Relaxed structures: Ag3TeS3

One point defect at a time was put into Ag3TeS3: S vacancy (site 1 of 3); Te-on-Ag antisite (5-fold site). The perfect cell has 28 atoms. Its lattice was held, and the atoms relaxed.

Ag3TeS3 (P21/m), relaxed in PBEsol:
{"group": "P2_1/m", "cell": {"a": 7.936, "b": 4.725, "c": 8.302, "beta": 97.16}, "sites": [["Ag", "2e", 0.0348, 0.25, 0.1633], ["Ag", "2e", 0.1453, 0.25, 0.6242], ["Ag", "2e", 0.3399, 0.75, 0.9126], ["S", "2e", 0.1134, 0.75, 0.5766], ["S", "2e", 0.1503, 0.75, 0.1372], ["S", "2e", 0.4005, 0.25, 0.8218], ["Te", "2e", 0.3854, 0.75, 0.3796]]}

Ag3TeS3 (P21/m), relaxed in r2SCAN:
{"group": "P2_1/m", "cell": {"a": 8.128, "b": 4.84, "c": 8.39, "beta": 97.96}, "sites": [["Ag", "2e", 0.0536, 0.25, 0.1742], ["Ag", "2e", 0.151, 0.25, 0.6087], ["Ag", "2e", 0.3319, 0.75, 0.8972], ["S", "2e", 0.112, 0.75, 0.584], ["S", "2e", 0.1544, 0.75, 0.1331], ["S", "2e", 0.3992, 0.25, 0.8196], ["Te", "2e", 0.3833, 0.75, 0.362]]}

A neutral S vacancy (site 1 of 3) in Ag3TeS3 (P21/m), 28-atom cell, relaxed in PBEsol:
27
Lattice="-7.9361 -4.7255 -0.0805 7.9361 -4.7255 0.0805 -1.1181 4.7255 8.2267" pbc="T T T"
Ag -2.887 -5.907 0.398
Ag 5.04 -5.907 0.742
S -6.738 -3.638 1.009
S 1.199 -3.45 1.09
Ag -0.092 -5.907 1.239
S -3.277 -3.563 1.41
Ag 0.063 -1.181 1.415
S 4.66 -3.525 1.49
Te -5.23 -3.569 2.993
Ag 6.432 -3.551 3.148
Ag -1.504 -3.537 3.068
Te 2.706 -3.519 3.073
S -1.222 -5.907 3.42
S -1.312 -1.181 3.494
S 0.324 -3.545 4.692
S 0.324 1.182 4.692
Ag -7.399 -1.181 5.124
Ag 0.453 -1.181 5.23
Te 4.11 -1.181 5.18
Te -4.717 -1.181 5.859
Ag -1.225 -3.576 6.804
S 2.308 -1.181 6.786
Ag -1.225 1.214 6.804
S -1.9 -1.181 7.131
S 5.784 -1.181 7.149
Ag -6.295 0.347 7.476
Ag 1.641 2.016 7.556

A neutral S vacancy (site 1 of 3) in Ag3TeS3 (P21/m), 28-atom cell, relaxed in r2SCAN:
27
Lattice="-8.1282 -4.8401 -0.0325 8.1282 -4.8401 0.0325 -1.1957 4.8401 8.3046" pbc="T T T"
Ag -2.966 -6.05 0.331
Ag -2.798 -1.21 0.88
S -6.817 -3.841 1.01
S 1.312 -3.419 1.043
Ag -0.201 -6.05 1.296
S -3.32 -3.701 1.499
S 4.808 -3.559 1.532
Ag 0.19 -1.21 1.615
Te -5.332 -3.696 2.902
Te 2.796 -3.565 2.935
Ag -1.585 -3.635 3.261
Ag -1.585 1.215 3.261
S -1.335 -6.05 3.457
S -1.458 -1.21 3.467
S 0.337 -3.662 4.826
S 0.337 1.242 4.826
Ag -7.555 -1.21 4.966
Ag 0.333 -1.21 5.301
Te 4.141 -1.21 5.378
Te -5.069 -1.21 6.003
Ag -1.462 -3.644 6.799
Ag -1.462 1.224 6.799
S 2.275 -1.21 6.92
S -1.911 -1.21 7.245
S 5.834 -1.21 7.189
Ag -6.39 0.88 7.314
Ag 1.738 1.54 7.346

A neutral Te-on-Ag antisite (5-fold site) in Ag3TeS3 (P21/m), 28-atom cell, relaxed in PBEsol:
28
Lattice="-7.9361 -4.7255 -0.0805 7.9361 -4.7255 0.0805 -1.1181 4.7255 8.2267" pbc="T T T"
Ag 4.923 -5.907 0.586
Ag -2.95 -5.907 0.732
S -6.78 -3.818 0.997
S 1.156 -3.27 1.078
Ag -0.221 -1.181 1.161
Te 0.942 -5.907 1.34
S -3.317 -3.409 1.486
S 4.62 -3.679 1.566
S -2.066 -5.907 3.147
Ag -1.496 -3.583 3.13
Te -5.237 -3.259 3.1
Te 2.699 -3.829 3.181
Ag 6.44 -3.505 3.21
S -1.316 -1.181 3.407
S 0.344 -3.654 4.737
S 0.344 1.291 4.737
Te 4.022 -1.181 4.934
Te -3.667 -1.181 4.996
Ag 0.361 -1.181 5.173
Ag -7.776 -1.181 5.839
Ag -1.301 -3.485 6.843
S -5.412 -1.181 6.803
S 2.118 -1.181 6.837
Ag -1.301 1.123 6.843
S 5.7 -1.181 6.989
Ag 1.64 -3.603 7.377
Ag 1.64 1.24 7.377
S -1.823 -1.181 7.65
